Relaxed structures: NaBiTi2O6

In NaBiTi2O6, every Ti atom was replaced by Zr, Sn or Hf. Each began in the structure of NaBiTi2O6, and the atoms and the lattice relaxed within its symmetry.

NaBiTi2O6 (P4mm), relaxed in r2SCAN (VASP) (doubtful: it relaxed to a cell whose proportions differ from the given one's by over 8%):
{"group": "P4mm", "cell": {"a": 5.4, "c": 4.259}, "sites": [["Bi", "1b", 0.5, 0.5, 0.613], ["Na", "1a", 0, 0, 0.5773], ["O", "2c", 0, 0.5, 0.438], ["O", "4d", 0.2576, 0.2576, 0.9255], ["Ti", "2c", 0, 0.5, 0.0258]]}

NaBiSn2O6 (P4mm), held on the lattice of NaBiTi2O6, relaxed in PBE (VASP):
{"group": "P4mm", "cell": {"a": 5.365, "c": 4.629}, "sites": [["Bi", "1b", 0.5, 0.5, 0.6025], ["Na", "1a", 0, 0, 0.5924], ["O", "2c", 0, 0.5, 0.4645], ["O", "4d", 0.2569, 0.2569, 0.9017], ["Sn", "2c", 0, 0.5, 0.0446]]}

NaBiSn2O6 (P4mm), held on the lattice of NaBiTi2O6, relaxed in r2SCAN (VASP) (doubtful: it relaxed to a cell whose proportions differ from the given one's by over 8%):
{"group": "P4mm", "cell": {"a": 5.391, "c": 4.297}, "sites": [["Bi", "1b", 0.5, 0.5, 0.5912], ["Na", "1a", 0, 0, 0.5771], ["O", "2c", 0, 0.5, 0.4771], ["O", "4d", 0.2593, 0.2593, 0.9128], ["Sn", "2c", 0, 0.5, 0.0231]]}
